Computed properties of BaTiSb2 (Cmcm)

This crystal was built from BaTiAs2 (Cmcm) by replacing As by Sb.

Method
We optimised the atoms and lattice with plane-wave r2SCAN in VASP, keeping the symmetry. For comparison we relaxed it with PBEsol (VASP) and SCAN+rVV10 (VASP).

Computing times, on virtual CPUs of a shared Intel Xeon server
Method | k-points | One run
r2SCAN (VASP) | 5×5×5 | not given
r2SCAN (GPAW) | 5×5×5 | 14 min on 8 CPUs
PBEsol (VASP) | 5×5×5 | not given
rSCAN (VASP) | 5×5×5 | not given
SCAN+rVV10 (VASP) | 5×5×5 | not given
HSE06 (VASP) | 3×3×3 | not given
HSE12 (VASP) | 3×3×3 | not given
One run is the wall time to compute the 8-atom cell from scratch, at fixed geometry with those k-points, plus any analysis of its bands, orbitals and charges, which differs between methods.

SCAN+rVV10 is the meta-GGA SCAN with nonlocal correlation for dispersion forces.

Structure
The crystal is orthorhombic (Cmcm). Its primitive cell in fractional coordinates:
a, b, c = 4.856, 5.501, 9.865 Å; α, β, γ = 90°, 75.75°, 90°
Ti 0.2965 0.75 0.4071
Ti 0.7035 0.25 0.5929
Sb 0.433 0.75 0.134
Sb 0.567 0.25 0.866
Sb 0.7303 0.75 0.5394
Sb 0.2697 0.25 0.4606
Ba 0.0872 0.75 0.8256
Ba 0.9128 0.25 0.1744

Properties
Method | Formation energy (eV/atom) | Volume per atom (Å³)
r2SCAN | −0.800 | 31.93
PBEsol | −0.654 | 29.92
SCAN+rVV10 | −0.725 | 30.64

It has no band gap in r2SCAN. The machine-learned potential MACE-MPA-0+D3(BJ) has no result, as it relaxes the crystal to another structure.